Relaxed structures: Ta2NbP3

In Ta2NbP3, one Ta atom in 10 (site 1 of 2) was replaced by Ti or W. All runs used one cell of 30 atoms, in which the atoms and the lattice relaxed.

Ta2NbP3 (C2), relaxed in r2SCAN:
{"group": "C2", "cell": {"a": 3.32, "b": 17.268, "c": 3.319, "beta": 90.01}, "sites": [["Nb", "2b", 0, 0.9999, 0.5], ["P", "2a", 0, 0.1113, 0], ["P", "2a", 0, 0.4441, 0], ["P", "2a", 0, 0.7778, 0], ["Ta", "2b", 0, 0.3333, 0.5], ["Ta", "2b", 0, 0.6669, 0.5]]}

Ta2NbP3 (C2), relaxed in PBEsol:
{"group": "C2", "cell": {"a": 3.284, "b": 17.078, "c": 3.318, "beta": 90.01}, "sites": [["Nb", "2b", 0, 0.9999, 0.5], ["P", "2a", 0, 0.1111, 0], ["P", "2a", 0, 0.4444, 0], ["P", "2a", 0, 0.7778, 0], ["Ta", "2b", 0, 0.3334, 0.5], ["Ta", "2b", 0, 0.6668, 0.5]]}

Ti substituting for Ta (site 1 of 2) in Ta2NbP3 (C2), 1 in 10, relaxed in r2SCAN:
30
Lattice="-3.3167 6.6471 0 -6.634 -3.3239 0 3.317 1.6619 8.6281" pbc="T T T"
Nb -4.976 -0.002 0.001
Nb -1.658 0 0.003
Nb -8.292 3.325 0.001
Nb -4.978 3.328 0.004
Nb -1.656 3.319 0.004
P -6.633 -1.664 0.979
P -3.317 -1.66 0.979
P -6.634 1.662 0.968
P -3.323 1.659 0.967
P -3.31 4.988 0.967
Ti -4.975 -1.662 2.878
Ta -4.979 1.666 2.886
Ta -1.659 1.66 2.881
Ta -4.975 4.987 2.881
Ta -1.654 4.981 2.886
P -3.32 -0.013 3.824
P 0.003 0.013 3.824
P -6.635 3.338 3.827
P -3.317 3.323 3.835
P 0.001 3.309 3.827
Ta -4.976 0.001 5.746
Ta -1.658 0 5.738
Ta -4.978 3.32 5.745
Ta -1.655 3.327 5.745
Ta -1.658 6.646 5.746
P -3.32 -1.66 6.702
P -3.316 1.662 6.704
P 0.003 1.66 6.702
P -3.317 4.985 6.704
P 0 4.985 6.709

Ti substituting for Ta (site 1 of 2) in Ta2NbP3 (C2), 1 in 10, relaxed in PBEsol:
30
Lattice="-3.315 6.5729 0 -6.6305 -3.2866 0 3.3152 1.6433 8.5299" pbc="T T T"
Nb -4.974 -0.002 0.001
Nb -1.658 0 0.004
Nb -8.287 3.288 0.001
Nb -4.976 3.292 0.005
Nb -1.654 3.281 0.005
P -6.626 -1.646 0.968
P -3.32 -1.641 0.968
P -6.63 1.643 0.952
P -3.322 1.64 0.951
P -3.308 4.932 0.951
Ti -4.973 -1.643 2.843
Ta -1.661 1.64 2.847
Ta -4.97 4.933 2.847
Ta -4.978 1.648 2.851
Ta -1.652 4.925 2.851
P -3.323 -0.017 3.779
P 0.008 0.017 3.779
P -6.635 3.306 3.78
P -3.315 3.286 3.792
P 0.005 3.267 3.78
Ta -4.973 0.001 5.682
Ta -1.658 0 5.672
Ta -4.977 3.283 5.681
Ta -1.654 3.289 5.681
Ta -1.657 6.572 5.682
P -3.318 -1.641 6.63
P -3.314 1.643 6.631
P 0.003 1.641 6.63
P -3.316 4.93 6.631
P 0 4.93 6.637

W substituting for Ta (site 1 of 2) in Ta2NbP3 (C2), 1 in 10, relaxed in r2SCAN:
30
Lattice="-3.3084 6.6339 0 -6.6168 -3.317 0 3.3084 1.6585 8.6125" pbc="T T T"
Nb -4.964 -0.005 0.01
Nb -1.654 0 0.021
Nb -8.269 3.322 0.01
Nb -4.968 3.319 0.011
Nb -1.649 3.314 0.011
P -6.595 -1.661 0.982
P -3.33 -1.656 0.982
P -6.617 1.658 0.957
P -3.31 1.662 0.962
P -3.306 4.972 0.962
W -4.963 -1.659 2.871
Ta -1.661 1.649 2.868
Ta -4.969 1.66 2.868
Ta -4.956 4.985 2.868
Ta -1.648 4.974 2.868
P -3.331 -0.011 3.817
P 0.022 0.011 3.817
P -6.635 3.332 3.815
P -3.308 3.317 3.819
P 0.018 3.302 3.815
Ta -4.964 -0.002 5.734
Ta -1.654 0 5.73
Ta -4.966 3.322 5.731
Ta -1.651 3.312 5.731
Ta -1.653 6.636 5.734
P -3.309 -1.656 6.702
P -3.309 1.657 6.693
P 0.001 1.656 6.702
P -3.307 4.977 6.693
P 0 4.975 6.695

W substituting for Ta (site 1 of 2) in Ta2NbP3 (C2), 1 in 10, relaxed in PBEsol:
30
Lattice="-3.3071 6.5626 0 -6.6145 -3.2814 0 3.3073 1.6407 8.5192" pbc="T T T"
Nb -4.963 -0.005 0.011
Nb -1.654 0 0.02
Nb -8.266 3.286 0.011
Nb -4.966 3.284 0.01
Nb -1.648 3.279 0.01
P -6.614 1.641 0.941
P -3.31 1.645 0.947
P -3.305 4.918 0.947
P -6.596 -1.643 0.966
P -3.326 -1.638 0.966
W -4.961 -1.641 2.838
Ta -4.967 1.641 2.835
Ta -1.661 1.632 2.836
Ta -4.954 4.931 2.836
Ta -1.648 4.922 2.835
P -3.328 -0.011 3.776
P 0.021 0.011 3.776
P -6.631 3.296 3.774
P -3.307 3.281 3.779
P 0.016 3.267 3.774
Ta -4.963 -0.003 5.674
Ta -1.654 0 5.669
Ta -4.964 3.287 5.671
Ta -1.65 3.276 5.671
Ta -1.652 6.566 5.674
P -3.307 -1.638 6.635
P -3.308 1.639 6.624
P 0 1.638 6.635
P -3.306 4.923 6.624
P 0 4.922 6.627
